Trigonal Pd4CoCu3O8 from first principles

This crystal was modelled from PdCoO2 (R-3m) by replacing 75% of the Co by Cu in an ordered pattern.

Method
r2SCAN: meta-GGA DFT (VASP), gave the structure
HSE06: hybrid DFT (VASP), at the r2SCAN geometry
PBEsol: plane-wave DFT (Quantum ESPRESSO), relaxed for itself

Computing times, on virtual CPUs of a shared Intel Xeon server
Method | k-points | One run
r2SCAN (VASP) | 6×6×6 | not given
PBEsol (Quantum ESPRESSO) | 6×6×6 | 5.7 min on 16 CPUs
HSE06 (VASP) | 4×4×4 | not given
One run is the wall time to compute the 16-atom cell from scratch, at fixed geometry with those k-points, plus any analysis of its bands, orbitals and charges, which differs between methods.

r2SCAN tends to overstate a metal's moments. The density of states is a broadened average over interpolated bands, and can be 20% or more from the value at the Fermi level itself. The spins were started parallel, and another order may lie lower.

Properties
Method | Formation energy (eV/atom) | Spin moment per atom (μB) | Volume per atom (Å³) | Density of states within 0.4 eV of E_F (states/eV per atom)
r2SCAN | −0.727 | 0.31 | 10.85 | 0.41
HSE06 | n/a | 0.38 | n/a | n/a
PBEsol | n/a | 0.06 | n/a | 0.73

It has no band gap in r2SCAN, and the states at the Fermi level are mainly Pd d, Cu d and O p. PBEsol+DMFT in the program w2dynamics has no result, as it moved more charge than its fixed density allows.

Stability
At 0 K, the machine-learned potential CHGNet 0.3.0 finds no imaginary vibration at the zone centre. Its r2SCAN energy of mixing from PdCoO2 and PdCuO2 in the R-3m structure is −26 meV/atom.

Structure
The crystal is trigonal (R-3m). Its primitive cell in extended XYZ format, in Å:
16
Lattice="2.8933 5.0114 0 5.7867 0 0 2.8933 1.6705 -5.9843" pbc="T T T"
O 8.737 3.374 -4.971
O 5.73 3.374 -4.971
O 10.127 5.781 -4.971
O 7.233 5.847 -4.949
O 2.836 3.308 -1.013
O 5.844 3.308 -1.013
O 1.447 0.901 -1.013
O 4.34 0.835 -1.036
Cu 0 0 0
Cu 2.893 0 0
Cu 4.34 2.506 0
Co 1.447 2.506 0
Pd 2.893 3.341 -2.992
Pd 5.787 3.341 -2.992
Pd 1.447 0.835 -2.992
Pd 4.34 0.835 -2.992